Relaxed structures: SrCaAu2Ga2

In SrCaAu2Ga2, every Ga atom was replaced by Al, Zn or Sn. Each began in the structure of SrCaAu2Ga2, and the atoms and the lattice relaxed within its symmetry.

SrCaAu2Ga2 (P-3m1), relaxed in BEEF-vdW (VASP):
{"group": "P-3m1", "cell": {"a": 4.684, "c": 7.718}, "sites": [["Au", "2d", "1/3", "2/3", 0.278], ["Ca", "1b", 0, 0, 0.5], ["Ga", "2d", "1/3", "2/3", 0.7208], ["Sr", "1a", 0, 0, 0]]}

SrCaAu2Ga2 (P-3m1), relaxed in r2SCAN+D3(BJ)-ATM+SOC (our DFT code):
{"group": "P-3m1", "cell": {"a": 4.542, "c": 7.603}, "sites": [["Au", "2d", "1/3", "2/3", 0.2817], ["Ca", "1b", 0, 0, 0.5], ["Ga", "2d", "1/3", "2/3", 0.7172], ["Sr", "1a", 0, 0, 0]]}

SrCaAu2Ga2 (P-3m1), relaxed in HSE06 (our DFT code):
{"group": "P-3m1", "cell": {"a": 4.592, "c": 7.751}, "sites": [["Au", "2d", "1/3", "2/3", 0.2824], ["Ca", "1b", 0, 0, 0.5], ["Ga", "2d", "1/3", "2/3", 0.7171], ["Sr", "1a", 0, 0, 0]]}

SrCaAu2Ga2 (P-3m1), relaxed in LDA (SIESTA):
{"group": "P-3m1", "cell": {"a": 4.538, "c": 7.308}, "sites": [["Au", "2d", "1/3", "2/3", 0.2852], ["Ca", "1b", 0, 0, 0.5], ["Ga", "2d", "1/3", "2/3", 0.7128], ["Sr", "1a", 0, 0, 0]]}

SrCaAu2Al2 (P-3m1), unstable to distortion according to a learned potential, relaxed in PBEsol (our DFT code):
{"group": "P-3m1", "cell": {"a": 4.573, "c": 7.582}, "sites": [["Al", "2d", "1/3", "2/3", 0.7071], ["Au", "2d", "1/3", "2/3", 0.2903], ["Ca", "1b", 0, 0, 0.5], ["Sr", "1a", 0, 0, 0]]}

SrCaAu2Al2 (P-3m1), unstable to distortion according to a learned potential, relaxed in BEEF-vdW (VASP):
{"group": "P-3m1", "cell": {"a": 4.65, "c": 7.823}, "sites": [["Al", "2d", "1/3", "2/3", 0.7143], ["Au", "2d", "1/3", "2/3", 0.2841], ["Ca", "1b", 0, 0, 0.5], ["Sr", "1a", 0, 0, 0]]}

SrCaAu2Al2 (P-3m1), unstable to distortion according to a learned potential, relaxed in r2SCAN+D3(BJ)-ATM+SOC (our DFT code):
{"group": "P-3m1", "cell": {"a": 4.545, "c": 7.745}, "sites": [["Al", "2d", "1/3", "2/3", 0.7112], ["Au", "2d", "1/3", "2/3", 0.2862], ["Ca", "1b", 0, 0, 0.5], ["Sr", "1a", 0, 0, 0]]}

SrCaAu2Al2 (P-3m1), unstable to distortion according to a learned potential, relaxed in HSE06 (our DFT code):
{"group": "P-3m1", "cell": {"a": 4.585, "c": 7.881}, "sites": [["Al", "2d", "1/3", "2/3", 0.7131], ["Au", "2d", "1/3", "2/3", 0.2857], ["Ca", "1b", 0, 0, 0.5], ["Sr", "1a", 0, 0, 0]]}

SrCaAu2Al2 (P-3m1), unstable to distortion according to a learned potential, relaxed in LDA (SIESTA):
{"group": "P-3m1", "cell": {"a": 4.559, "c": 7.369}, "sites": [["Al", "2d", "1/3", "2/3", 0.7041], ["Au", "2d", "1/3", "2/3", 0.2916], ["Ca", "1b", 0, 0, 0.5], ["Sr", "1a", 0, 0, 0]]}

SrCaAu2Zn2 (P-3m1), relaxed in BEEF-vdW (VASP):
{"group": "P-3m1", "cell": {"a": 4.654, "c": 7.938}, "sites": [["Au", "2d", "1/3", "2/3", 0.2734], ["Ca", "1b", 0, 0, 0.5], ["Sr", "1a", 0, 0, 0], ["Zn", "2d", "1/3", "2/3", 0.7254]]}

SrCaAu2Zn2 (P-3m1), relaxed in r2SCAN+D3(BJ)-ATM+SOC (our DFT code):
{"group": "P-3m1", "cell": {"a": 4.497, "c": 7.801}, "sites": [["Au", "2d", "1/3", "2/3", 0.2768], ["Ca", "1b", 0, 0, 0.5], ["Sr", "1a", 0, 0, 0], ["Zn", "2d", "1/3", "2/3", 0.7206]]}

SrCaAu2Zn2 (P-3m1), relaxed in HSE06 (our DFT code):
{"group": "P-3m1", "cell": {"a": 4.576, "c": 7.966}, "sites": [["Au", "2d", "1/3", "2/3", 0.276], ["Ca", "1b", 0, 0, 0.5], ["Sr", "1a", 0, 0, 0], ["Zn", "2d", "1/3", "2/3", 0.7225]]}

SrCaAu2Zn2 (P-3m1), relaxed in LDA (SIESTA):
{"group": "P-3m1", "cell": {"a": 4.507, "c": 7.412}, "sites": [["Au", "2d", "1/3", "2/3", 0.2828], ["Ca", "1b", 0, 0, 0.5], ["Sr", "1a", 0, 0, 0], ["Zn", "2d", "1/3", "2/3", 0.7123]]}

SrCaAu2Sn2 (P-3m1), relaxed in r2SCAN (our DFT code):
{"group": "P-3m1", "cell": {"a": 4.802, "c": 7.668}, "sites": [["Au", "2d", "1/3", "2/3", 0.2988], ["Ca", "1b", 0, 0, 0.5], ["Sn", "2d", "1/3", "2/3", 0.7158], ["Sr", "1a", 0, 0, 0]]}

SrCaAu2Sn2 (P-3m1), relaxed in BEEF-vdW (VASP):
{"group": "P-3m1", "cell": {"a": 4.908, "c": 7.733}, "sites": [["Au", "2d", "1/3", "2/3", 0.2951], ["Ca", "1b", 0, 0, 0.5], ["Sn", "2d", "1/3", "2/3", 0.7202], ["Sr", "1a", 0, 0, 0]]}

SrCaAu2Sn2 (P-3m1), relaxed in r2SCAN+D3(BJ)-ATM+SOC (our DFT code):
{"group": "P-3m1", "cell": {"a": 4.773, "c": 7.587}, "sites": [["Au", "2d", "1/3", "2/3", 0.2977], ["Ca", "1b", 0, 0, 0.5], ["Sn", "2d", "1/3", "2/3", 0.7161], ["Sr", "1a", 0, 0, 0]]}

SrCaAu2Sn2 (P-3m1), relaxed in LDA (SIESTA):
{"group": "P-3m1", "cell": {"a": 4.752, "c": 7.367}, "sites": [["Au", "2d", "1/3", "2/3", 0.2976], ["Ca", "1b", 0, 0, 0.5], ["Sn", "2d", "1/3", "2/3", 0.7183], ["Sr", "1a", 0, 0, 0]]}

SrCaAu2Al2 (P-3m1), held on the lattice of SrCaAu2Ga2, relaxed in r2SCAN (our DFT code):
{"group": "P-3m1", "cell": {"a": 4.563, "c": 7.714}, "sites": [["Al", "2d", "1/3", "2/3", 0.7106], ["Au", "2d", "1/3", "2/3", 0.287], ["Ca", "1b", 0, 0, 0.5], ["Sr", "1a", 0, 0, 0]]}

SrCaAu2Al2 (P-3m1), held on the lattice of SrCaAu2Ga2, relaxed in PBEsol (our DFT code):
{"group": "P-3m1", "cell": {"a": 4.558, "c": 7.479}, "sites": [["Al", "2d", "1/3", "2/3", 0.7076], ["Au", "2d", "1/3", "2/3", 0.2893], ["Ca", "1b", 0, 0, 0.5], ["Sr", "1a", 0, 0, 0]]}

SrCaAu2Al2 (P-3m1), held on the lattice of SrCaAu2Ga2, relaxed in BEEF-vdW (VASP):
{"group": "P-3m1", "cell": {"a": 4.683, "c": 7.718}, "sites": [["Al", "2d", "1/3", "2/3", 0.7112], ["Au", "2d", "1/3", "2/3", 0.2867], ["Ca", "1b", 0, 0, 0.5], ["Sr", "1a", 0, 0, 0]]}

SrCaAu2Al2 (P-3m1), held on the lattice of SrCaAu2Ga2, relaxed in r2SCAN+D3(BJ)-ATM+SOC (our DFT code):
{"group": "P-3m1", "cell": {"a": 4.542, "c": 7.603}, "sites": [["Al", "2d", "1/3", "2/3", 0.7095], ["Au", "2d", "1/3", "2/3", 0.2871], ["Ca", "1b", 0, 0, 0.5], ["Sr", "1a", 0, 0, 0]]}

SrCaAu2Al2 (P-3m1), held on the lattice of SrCaAu2Ga2, relaxed in HSE06 (our DFT code):
{"group": "P-3m1", "cell": {"a": 4.592, "c": 7.751}, "sites": [["Al", "2d", "1/3", "2/3", 0.7107], ["Au", "2d", "1/3", "2/3", 0.2874], ["Ca", "1b", 0, 0, 0.5], ["Sr", "1a", 0, 0, 0]]}

SrCaAu2Al2 (P-3m1), held on the lattice of SrCaAu2Ga2, relaxed in LDA (SIESTA):
{"group": "P-3m1", "cell": {"a": 4.538, "c": 7.308}, "sites": [["Al", "2d", "1/3", "2/3", 0.7055], ["Au", "2d", "1/3", "2/3", 0.2902], ["Ca", "1b", 0, 0, 0.5], ["Sr", "1a", 0, 0, 0]]}
